Relaxed structures: Y2Ti2O5Se2

In Y2Ti2O5Se2 at 4 GPa, every Ti atom was replaced by Zr or Hf. Each began in the structure of Y2Ti2O5Se2, and the atoms and the lattice relaxed at 4 GPa within its symmetry.

Y2Zr2O5Se2 (I4/mmm), at 4 GPa, relaxed in r2SCAN (VASP):
{"group": "I4/mmm", "cell": {"a": 3.922, "c": 24.219}, "sites": [["O", "2a", 0, 0, 0], ["O", "8g", 0, 0.5, 0.1054], ["Se", "4e", 0, 0, 0.2079], ["Y", "4e", 0, 0, 0.3322], ["Zr", "4e", 0, 0, 0.0805]]}

Y2Hf2O5Se2 (I4/mmm), at 4 GPa, relaxed in r2SCAN (VASP):
{"group": "I4/mmm", "cell": {"a": 3.903, "c": 24.017}, "sites": [["Hf", "4e", 0, 0, 0.08], ["O", "2a", 0, 0, 0], ["O", "8g", 0, 0.5, 0.1036], ["Se", "4e", 0, 0, 0.2073], ["Y", "4e", 0, 0, 0.3335]]}

Y2Hf2O5Se2 (I4/mmm), at 4 GPa, relaxed in PBEsol (VASP):
{"group": "I4/mmm", "cell": {"a": 3.883, "c": 23.819}, "sites": [["Hf", "4e", 0, 0, 0.0807], ["O", "2a", 0, 0, 0], ["O", "8g", 0, 0.5, 0.1047], ["Se", "4e", 0, 0, 0.2084], ["Y", "4e", 0, 0, 0.3328]]}
